Computed properties of AcCN2F (P21/m)

The starting structure is a calculated one from the Alexandria database (agm004999131).

How was it computed?
r2SCAN: meta-GGA DFT (our DFT code), gave the structure
HSE06: hybrid DFT (our DFT code), relaxed for itself
PBEsol: plane-wave DFT (our DFT code), relaxed for itself

Computing times, on virtual CPUs of a shared AMD EPYC server
Method | k-points | One run
r2SCAN (our DFT code) | 5×6×4 | 65 s on 1 CPU
r2SCAN (VASP) | 5×6×4 | not given
PBEsol (our DFT code) | 5×6×4 | 56 s on 1 CPU
mBEEF (VASP) | 5×6×4 | not given
r2SCAN+SOC (our DFT code) | 5×6×4 | 88 s on 2 CPUs
HSE06 (our DFT code) | 5×6×4 | 54 s on 4 CPUs
HISS (our DFT code) | 3×4×3 | 65 s on 2 CPUs
One run is the wall time to compute the 10-atom cell from scratch, at fixed geometry with those k-points, plus any analysis of its bands, orbitals and charges, which differs between methods. Semilocal runs correct the energies, forces and stresses of HISS (our DFT code) for a coarse k-mesh, and a single run's time leaves them out.

Spin-orbit coupling is left out of the properties listed below, though the crystal holds Ac. The formation energy's elemental references include diamond-cubic C.

What does the calculation predict?
Property | Method and value
Band gap (eV) | r2SCAN gives 3.95, HSE06 gives 4.72, PBEsol gives 3.39
Formation energy (eV/atom) | r2SCAN gives −1.951, HSE06 gives −1.797, PBEsol gives −1.749
Volume per atom (Å³) | r2SCAN gives 14.66, HSE06 gives 14.69, PBEsol gives 14.27
Bulk modulus (GPa) | PBEsol gives 81
Harmonic-mean electron mass (m_e) | r2SCAN gives 0.917, PBEsol gives 0.898
Harmonic-mean hole mass (m_e) | r2SCAN gives 1.02, PBEsol gives 0.97

In r2SCAN the gap is indirect; the valence edge is mainly N p; the conduction edge is mainly Ac d and C p.

What is known of its stability?
At 0 K, PBEsol finds no imaginary vibration at the zone centre.

Where are the atoms?
The crystal is monoclinic (P21/m). Its primitive cell in fractional coordinates:
a, b, c = 5.453, 4.158, 6.684 Å; α, β, γ = 90°, 104.74°, 90°
C 0.3336 0.75 0.8151
C 0.6664 0.25 0.185
N 0.1515 0.75 0.8918
N 0.8485 0.25 0.1082
N 0.5065 0.75 0.7282
N 0.4935 0.25 0.2718
F 0.8347 0.75 0.4736
F 0.1653 0.25 0.5264
Ac 0.1882 0.75 0.2978
Ac 0.8118 0.25 0.7022